Relaxed structures: PtNi7Ge5Si3

In PtNi7Ge5Si3, one Ni atom in 14 (site 2 of 7) was replaced by Mn, Fe or Cu. All runs used one cell of 32 atoms, in which the atoms and the lattice relaxed.

PtNi7Ge5Si3 (Pm), relaxed in r2SCAN:
{"group": "Pm", "cell": {"a": 5.282, "b": 3.45, "c": 11.576, "beta": 90.31}, "sites": [["Ge", "1a", 0.3028, 0, 0.4684], ["Ge", "1a", 0.3156, 0, 0.9531], ["Ge", "1a", 0.8141, 0, 0.7933], ["Ge", "1a", 0.8344, 0, 0.2865], ["Ge", "1b", 0.6917, 0.5, 0.0401], ["Ni", "1a", 0.0053, 0, 0.0954], ["Ni", "1a", 0.4897, 0, 0.6558], ["Ni", "1a", 0.4922, 0, 0.1514], ["Ni", "1a", 0.9854, 0, 0.6016], ["Ni", "1b", 0.01, 0.5, 0.9016], ["Ni", "1b", 0.501, 0.5, 0.8398], ["Ni", "1b", 0.9963, 0.5, 0.4109], ["Pt", "1b", 0.4988, 0.5, 0.3448], ["Si", "1b", 0.1839, 0.5, 0.7079], ["Si", "1b", 0.1888, 0.5, 0.1979], ["Si", "1b", 0.6901, 0.5, 0.5515]]}

PtNi7Ge5Si3 (Pm), relaxed in PBEsol:
{"group": "Pm", "cell": {"a": 5.274, "b": 3.448, "c": 11.461, "beta": 90.34}, "sites": [["Ge", "1a", 0.303, 0, 0.4677], ["Ge", "1a", 0.3172, 0, 0.9516], ["Ge", "1a", 0.8154, 0, 0.7949], ["Ge", "1a", 0.8362, 0, 0.2874], ["Ge", "1b", 0.6905, 0.5, 0.0413], ["Ni", "1a", 0.0033, 0, 0.0935], ["Ni", "1a", 0.4876, 0, 0.6573], ["Ni", "1a", 0.4906, 0, 0.1523], ["Ni", "1a", 0.9828, 0, 0.6008], ["Ni", "1b", 0.0121, 0.5, 0.9033], ["Ni", "1b", 0.5034, 0.5, 0.8386], ["Ni", "1b", 0.9975, 0.5, 0.4122], ["Pt", "1b", 0.5004, 0.5, 0.3437], ["Si", "1b", 0.1832, 0.5, 0.7067], ["Si", "1b", 0.1884, 0.5, 0.1957], ["Si", "1b", 0.6883, 0.5, 0.5529]]}

Mn substituting for Ni (site 2 of 7) in PtNi7Ge5Si3 (Pm), 1 in 14, spin-polarized, relaxed in r2SCAN:
32
Lattice="-5.2913 3.4425 0.0185 5.2913 3.4425 -0.0185 0.0397 -3.4425 -11.6918" pbc="T T T"
Ge -1.609 -0.019 -11.187
Ge 3.682 0.019 -11.206
Ni -0.006 -1.721 -10.503
Ni -0.022 1.721 -10.529
Mn -2.655 1.721 -9.82
Ni 2.687 1.721 -9.842
Ge 0.99 0.042 -9.234
Ge 0.99 3.4 -9.234
Si -0.957 -1.721 -8.264
Si -0.933 1.721 -8.247
Ni -2.573 -0.025 -7.628
Ni 2.718 0.025 -7.647
Ni 0.097 0.002 -7.017
Ni 0.097 3.44 -7.017
Si -3.627 1.721 -6.434
Si 1.659 1.721 -6.417
Ge -1.583 -0.01 -5.469
Ge -1.583 3.453 -5.469
Ni 0.035 1.721 -4.798
Ni 0.045 5.164 -4.814
Pt -2.624 1.721 -4.044
Pt 2.673 1.721 -4.029
Ge 0.896 -0.006 -3.362
Ge 0.896 3.448 -3.362
Si -0.994 1.721 -2.345
Si -0.993 5.164 -2.309
Ni -2.596 3.431 -1.783
Ni 2.695 3.454 -1.802
Ni -0.014 0.016 -1.153
Ni -0.014 3.426 -1.153
Ge 1.637 1.721 -0.476
Ge 1.62 5.164 -0.475

Mn substituting for Ni (site 2 of 7) in PtNi7Ge5Si3 (Pm), 1 in 14, spin-polarized, relaxed in PBEsol:
32
Lattice="-5.2896 3.4168 0.0118 5.2896 3.4168 -0.0118 0.0254 -3.4168 -11.5611" pbc="T T T"
Ge -1.65 0.013 -11.021
Ge 3.639 -0.013 -11.032
Ni -0.066 -1.708 -10.42
Ni -0.034 1.708 -10.435
Mn -2.678 1.708 -9.673
Ni 2.669 1.708 -9.704
Ge 1.01 0.008 -9.18
Ge 1.01 3.408 -9.18
Si -0.946 -1.708 -8.165
Si -0.973 1.708 -8.201
Ni -2.564 -0.031 -7.57
Ni 2.726 0.031 -7.582
Ni 0.108 0.02 -6.948
Ni 0.108 3.397 -6.948
Si -3.623 1.708 -6.405
Si 1.673 1.708 -6.356
Ge -1.585 -0.011 -5.415
Ge -1.585 3.428 -5.415
Ni 0.024 1.708 -4.761
Ni 0.039 5.125 -4.786
Pt -2.636 1.708 -3.991
Pt 2.659 1.708 -3.965
Ge 0.876 -0.008 -3.322
Ge 0.876 3.425 -3.322
Si -1.011 1.708 -2.288
Si -1 5.125 -2.25
Ni -2.601 3.413 -1.767
Ni 2.688 3.421 -1.779
Ni -0.016 0.02 -1.102
Ni -0.016 3.396 -1.102
Ge 1.627 5.125 -0.474
Ge 1.657 1.708 -0.418

Fe substituting for Ni (site 2 of 7) in PtNi7Ge5Si3 (Pm), 1 in 14, relaxed in r2SCAN:
32
Lattice="-5.2774 3.4257 0.0131 5.2774 3.4257 -0.0131 0.0278 -3.4257 -11.6493" pbc="T T T"
Ge -1.645 0.022 -11.098
Ge 3.632 -0.022 -11.111
Ni -0.054 -1.713 -10.499
Ni -0.006 1.713 -10.484
Fe -2.632 1.713 -9.805
Ni 2.662 1.713 -9.787
Ge 1.04 -0.027 -9.246
Ge 1.04 3.453 -9.246
Si -0.986 1.713 -8.294
Si -0.952 -1.713 -8.244
Ni -2.566 -0.011 -7.615
Ni 2.712 0.011 -7.628
Ni 0.091 0.019 -7.021
Ni 0.091 3.406 -7.021
Si -3.634 1.713 -6.42
Si 1.658 1.713 -6.412
Ge -1.582 -0.004 -5.462
Ge -1.582 3.43 -5.462
Ni 0.033 1.713 -4.787
Ni 0.034 5.139 -4.791
Pt -2.624 1.713 -4.02
Pt 2.658 1.713 -4.018
Ge 0.881 -0.003 -3.333
Ge 0.881 3.429 -3.333
Si -1.005 1.713 -2.313
Si -1.004 5.139 -2.286
Ni -2.6 3.42 -1.763
Ni 2.677 3.431 -1.776
Ni -0.027 0.013 -1.117
Ni -0.027 3.412 -1.117
Ge 1.624 5.139 -0.461
Ge 1.657 1.713 -0.418

Fe substituting for Ni (site 2 of 7) in PtNi7Ge5Si3 (Pm), 1 in 14, relaxed in PBEsol:
32
Lattice="-5.2731 3.4209 0.0152 5.2731 3.4209 -0.0152 0.0326 -3.4209 -11.5376" pbc="T T T"
Ge -1.644 0.022 -10.973
Ge 3.629 -0.022 -10.988
Ni -0.061 -1.71 -10.42
Ni -0.011 1.71 -10.405
Fe -2.636 1.71 -9.697
Ni 2.652 1.71 -9.68
Ge 1.035 -0.027 -9.175
Ge 1.035 3.448 -9.175
Si -0.943 -1.71 -8.152
Si -0.977 1.71 -8.203
Ni -2.55 -0.014 -7.557
Ni 2.723 0.014 -7.572
Ni 0.105 0.021 -6.944
Ni 0.105 3.4 -6.944
Si -3.619 1.71 -6.378
Si 1.668 1.71 -6.364
Ge -1.579 -0.004 -5.401
Ge -1.579 3.425 -5.401
Ni 0.029 1.71 -4.755
Ni 0.032 5.131 -4.764
Pt -2.629 1.71 -3.968
Pt 2.65 1.71 -3.967
Ge 0.871 -0.004 -3.311
Ge 0.871 3.425 -3.311
Si -1.002 1.71 -2.268
Si -1 5.131 -2.239
Ni -2.591 3.416 -1.754
Ni 2.682 3.425 -1.769
Ni -0.017 0.014 -1.085
Ni -0.017 3.407 -1.085
Ge 1.631 5.131 -0.469
Ge 1.658 1.71 -0.426

Cu substituting for Ni (site 2 of 7) in PtNi7Ge5Si3 (Pm), 1 in 14, relaxed in r2SCAN:
32
Lattice="-5.2911 3.4601 0.015 5.2911 3.4601 -0.015 0.0321 -3.4601 -11.6088" pbc="T T T"
Ge -1.623 -0.044 -11.096
Ge 3.668 0.044 -11.111
Ni -0.063 1.73 -10.473
Ni 0.014 -1.73 -10.448
Ni 2.673 1.73 -9.76
Cu -2.636 1.73 -9.719
Ge 0.976 0.047 -9.194
Ge 0.976 3.413 -9.194
Si -0.953 -1.73 -8.214
Si -0.916 1.73 -8.154
Ni -2.575 0 -7.597
Ni 2.716 0 -7.612
Ni 0.1 -0.018 -6.971
Ni 0.1 3.478 -6.971
Si -3.627 1.73 -6.379
Si 1.652 1.73 -6.397
Ge -1.584 -0.003 -5.427
Ge -1.584 3.464 -5.427
Ni 0.032 1.73 -4.762
Ni 0.033 5.19 -4.767
Pt -2.623 1.73 -4.001
Pt 2.661 1.73 -4.01
Ge 0.892 -0.001 -3.337
Ge 0.892 3.462 -3.337
Si -0.992 1.73 -2.297
Si -0.985 5.19 -2.319
Ni -2.596 3.459 -1.757
Ni 2.695 3.461 -1.772
Ni -0.02 -0.009 -1.125
Ni -0.02 3.469 -1.125
Ge 1.612 1.73 -0.515
Ge 1.62 5.19 -0.475

Cu substituting for Ni (site 2 of 7) in PtNi7Ge5Si3 (Pm), 1 in 14, relaxed in PBEsol:
32
Lattice="-5.2879 3.4587 0.0165 5.2879 3.4587 -0.0165 0.0359 -3.4587 -11.4717" pbc="T T T"
Ge 3.657 0.042 -10.959
Ge -1.631 -0.042 -10.942
Ni -0.074 1.729 -10.375
Ni 0.009 -1.729 -10.348
Cu -2.646 1.729 -9.584
Ni 2.663 1.729 -9.628
Ge 0.971 0.049 -9.108
Ge 0.971 3.41 -9.108
Si -0.942 -1.729 -8.102
Si -0.913 1.729 -8.041
Ni -2.56 -0.001 -7.528
Ni 2.728 0.001 -7.545
Ni 0.117 -0.017 -6.879
Ni 0.117 3.476 -6.879
Si -3.613 1.729 -6.319
Si 1.664 1.729 -6.341
Ge -1.583 -0.004 -5.354
Ge -1.583 3.462 -5.354
Ni 0.027 1.729 -4.724
Ni 0.028 5.188 -4.726
Pt -2.629 1.729 -3.939
Pt 2.651 1.729 -3.95
Ge 0.882 -0.001 -3.308
Ge 0.882 3.46 -3.308
Si -0.982 5.188 -2.263
Si -0.987 1.729 -2.245
Ni 2.703 3.461 -1.763
Ni -2.585 3.456 -1.746
Ni -0.01 -0.008 -1.085
Ni -0.01 3.466 -1.085
Ge 1.622 1.729 -0.526
Ge 1.626 5.188 -0.485
